Relaxed structures: Cu2InAlO4

In Cu2InAlO4, every Al atom was replaced by Sc or Ga. Each began in the structure of Cu2InAlO4, and the atoms and the lattice relaxed within its symmetry.

Cu2InScO4 (P2/m), held on the lattice of Cu2InAlO4, relaxed in PBEsol (VASP):
{"group": "P2/m", "cell": {"a": 5.409, "b": 3.06, "c": 5.97, "beta": 108.0}, "sites": [["Cu", "1a", 0, 0, 0], ["Cu", "1e", 0.5, 0.5, 0], ["In", "1f", 0, 0.5, 0.5], ["O", "2m", 0.1116, 0, 0.3116], ["O", "2n", 0.4056, 0.5, 0.6867], ["Sc", "1g", 0.5, 0, 0.5]]}
